Relaxed structures: Li2UBr6

Sheets with different numbers of (0001) layers were taken from layered Li2UBr6, stacked as in the bulk. Each sheet stands free in vacuum, and its atoms and in-plane lattice relaxed.

Li2UBr6 (P-31c), spin-polarized, not the ground state, relaxed in rVV10:
{"group": "P-31c", "cell": {"a": 6.867, "c": 12.575}, "sites": [["Br", "12i", 0.0057, 0.3333, 0.1243], ["Li", "2a", 0, 0, 0.25], ["Li", "2c", "1/3", "2/3", 0.25], ["U", "2d", "1/3", "2/3", 0.75]]}

Li2UBr6 (P-31c), spin-polarized, not the ground state, relaxed in r2SCAN+D3(BJ):
{"group": "P-31c", "cell": {"a": 6.875, "c": 12.566}, "sites": [["Br", "12i", 0.0052, 0.3332, 0.1278], ["Li", "2a", 0, 0, 0.25], ["Li", "2c", "1/3", "2/3", 0.25], ["U", "2d", "1/3", "2/3", 0.75]]}

A sheet of Li2UBr6 (P-31c), 1 layer, spin-polarized, not the ground state, relaxed in rVV10:
9
Lattice="6.8686 0 0 -3.4343 5.9484 0 0 0 16.1612" pbc="T T F"
Br -1.108 1.983 6.496
Br 2.271 3.997 6.496
Br -1.163 5.917 6.496
Li 0 0 8.081
U 3.434 1.983 8.081
Li 0 3.966 8.081
Br 1.108 1.983 9.665
Br -2.271 3.997 9.665
Br 1.163 5.917 9.665

A sheet of Li2UBr6 (P-31c), 1 layer, spin-polarized, not the ground state, relaxed in r2SCAN+D3(BJ):
9
Lattice="6.8495 0 0 -3.4248 5.9318 0 0 0 16.1612" pbc="T T F"
Br -1.12 1.977 6.516
Br 2.273 3.973 6.516
Br -1.152 5.913 6.516
Li 0 0 8.081
U 3.425 1.977 8.081
Li 0 3.955 8.081
Br 1.12 1.977 9.645
Br -2.273 3.973 9.645
Br 1.152 5.913 9.645

A sheet of Li2UBr6 (P-31c), 2 layers, spin-polarized, not the ground state, relaxed in rVV10:
18
Lattice="6.8661 0 0 -3.433 5.9462 0 0 0 22.4489" pbc="T T F"
Br -1.105 1.982 6.484
Br 2.269 3.998 6.484
Br -1.164 5.912 6.484
Li 0 0 8.069
U 3.433 1.982 8.065
Li 0 3.964 8.068
Br 1.109 1.981 9.652
Br -2.272 3.996 9.652
Br 1.163 5.916 9.652
Br 2.27 0.031 12.797
Br 5.705 1.951 12.797
Br 2.324 3.965 12.797
Li 0 0 14.38
Li 3.433 1.982 14.381
U 0 3.964 14.384
Br 4.597 0.035 15.965
Br 1.165 1.948 15.965
Br 4.538 3.964 15.965

A sheet of Li2UBr6 (P-31c), 2 layers, spin-polarized, not the ground state, relaxed in r2SCAN+D3(BJ):
18
Lattice="6.8444 0 0 -3.4222 5.9275 0 0 0 22.4489" pbc="T T F"
Br -1.116 1.976 6.486
Br 2.268 3.973 6.486
Br -1.153 5.905 6.486
U 3.422 1.976 8.045
Li 0 0 8.058
Li 0 3.952 8.058
Br 1.119 1.974 9.61
Br -2.272 3.971 9.61
Br 1.153 5.91 9.61
Br 2.269 0.018 12.839
Br 5.694 1.956 12.839
Br 2.303 3.953 12.839
Li 0 0 14.39
Li 3.422 1.976 14.391
U 0 3.952 14.404
Br 4.575 0.022 15.962
Br 1.154 1.954 15.962
Br 4.538 3.951 15.962
